Cubic Cs2LiLuI6 from first principles

This crystal was modelled from Cs2LiYI6 (Fm-3m) by replacing Y by Lu.

Structure relaxed by HSE06 in the program VASP. Relaxed separately: r2SCAN (VASP), the machine-learned potential PET-OMAD-S and PBEsol (VASP).

Computing times, on virtual CPUs of a shared Intel Xeon server
Method | k-points | One run
HSE06 (VASP) | 2×2×2 | 5.7 min on 4 CPUs
PBEsol (VASP) | 4×4×4 | 2.7 min on 1 CPU
r2SCAN (VASP) | 4×4×4 | 4.1 min on 2 CPUs
mBJ (VASP) | 4×4×4 | 13 min on 1 CPU
HSE12s (VASP) | 2×2×2 | 3.8 min on 6 CPUs
PET-OMAD-S | n/a | under 1 s on 1 CPU
One run is the wall time to compute the 10-atom cell from scratch, at fixed geometry with those k-points, plus any analysis of its bands, orbitals and charges, which differs between methods. Semilocal runs correct the energies, forces and stresses of HSE06 (VASP) for a coarse k-mesh, and a single run's time leaves them out.

Spin-orbit coupling is left out of the properties listed below, though the crystal holds I. The formation energy's elemental references include the I2 molecule. The HSE06 k-mesh is coarse, which can put its gap about 0.05 eV off.

data_Cs2LiLuI6
_symmetry_space_group_name_H-M 'Fm-3m'
_symmetry_Int_Tables_number 225
_cell_length_a 11.971
_cell_length_b 11.971
_cell_length_c 11.971
_cell_angle_alpha 90
_cell_angle_beta 90
_cell_angle_gamma 90
loop_
_atom_site_label
_atom_site_fract_x
_atom_site_fract_y
_atom_site_fract_z
Li1 0 0 0
Lu1 0 0 0.5
I1 0 0 0.2514
Cs1 0.25 0.25 0.25

Li has 6 I at 3.01 Å; Lu has 6 I at 2.98 Å.

At 0 K, PET-OMAD-S finds a vibration that is very soft or unstable.

Property | Method and value
Band gap (eV) | HSE06 gives 4.35, r2SCAN gives 3.71, PBEsol gives 3.13
Formation energy (eV/atom) | HSE06 gives −1.655, r2SCAN gives −1.788, PET-OMAD-S gives −1.492, PBEsol gives −1.607
Volume per atom (Å³) | HSE06 gives 42.89, r2SCAN gives 42.36, PET-OMAD-S gives 40.16, PBEsol gives 40.15
Bulk modulus (GPa) | PET-OMAD-S gives 14
Harmonic-mean electron mass (m_e) | r2SCAN gives 0.863, PBEsol gives 0.736

In HSE06 the gap is direct; the valence edge is mainly I p; the conduction edge is mainly Lu d.